Relaxed structures: ZrC

Films of ZrC with (001) faces were cut to different thicknesses. Each has the bulk's composition, and bare surfaces. The in-plane lattice was held at the bulk's, and all atoms relaxed.

The (001) surface of ZrC (Fm-3m), 9.4 Å film, relaxed in PBE (VASP):
8
Lattice="3.3309 0 0 0 3.3309 0 0 0 20.0614" pbc="T T F"
C 0 0 6.509
Zr 1.665 1.665 6.589
C 1.665 1.665 8.843
Zr 0 0 8.871
C 0 0 11.218
Zr 1.665 1.665 11.19
Zr 0 0 13.472
C 1.665 1.665 13.553
